Relaxed structures: PdNiGe2

Films of PdNiGe2 were cut with (010) or (100) faces. Each has the bulk's composition, and bare surfaces. Indices refer to the conventional cell of the ordered crystal (Pmn21). The in-plane lattice was held at the bulk's, and all atoms relaxed.

The (010) surface of PdNiGe2 (Pmn21), 11.2 Å film, relaxed in PBE:
16
Lattice="6.0848 0 0 0 3.5662 0 0 0 23.4159" pbc="T T F"
Ge 2.328 1.783 6.576
Pd 4.926 1.783 7.417
Ni 1.153 0 7.644
Ge 3.578 0 8.462
Ge 0.5 1.783 9.226
Ni 4.249 1.783 10.292
Pd 1.99 0 10.372
Ge 5.615 0 11.275
Ge 2.573 1.783 12.141
Pd 5.032 1.783 13.044
Ni 1.207 0 13.124
Ge 3.542 0 14.19
Ge 0.535 1.783 14.954
Ni 4.195 1.783 15.772
Pd 1.883 0 15.999
Ge 5.371 0 16.84

The (100) surface of PdNiGe2 (Pmn21), 14.3 Å film, relaxed in PBE:
32
Lattice="5.6188 0 0 0 6.0848 0 0 0 25.4845" pbc="T T F"
Ge 5.144 0.356 6.536
Ge 2.413 2.592 6.571
Pd 1.474 4.955 6.59
Ni 4.208 4.22 6.845
Ni 1.362 1.201 8.276
Pd 4.17 1.889 8.322
Ge 0.345 3.544 8.279
Ge 3.129 5.615 8.335
Ge 5.307 0.501 10.074
Ge 2.397 2.519 10.062
Ni 4.224 4.216 10.079
Pd 1.45 4.926 10.135
Ni 1.386 1.166 11.851
Pd 4.141 1.888 11.851
Ge 0.299 3.537 11.877
Ge 3.234 5.554 11.86
Ge 5.32 0.495 13.607
Ge 2.385 2.511 13.624
Ni 4.233 4.208 13.634
Pd 1.478 4.931 13.634
Pd 4.169 1.884 15.35
Ni 1.395 1.174 15.405
Ge 0.311 3.543 15.41
Ge 3.222 5.561 15.422
Ge 2.49 2.572 17.149
Ge 5.274 0.502 17.205
Ni 4.257 4.244 17.209
Pd 1.449 4.931 17.163
Ni 1.411 1.178 18.639
Pd 4.145 1.912 18.894
Ge 0.474 3.399 18.949
Ge 3.206 5.635 18.913
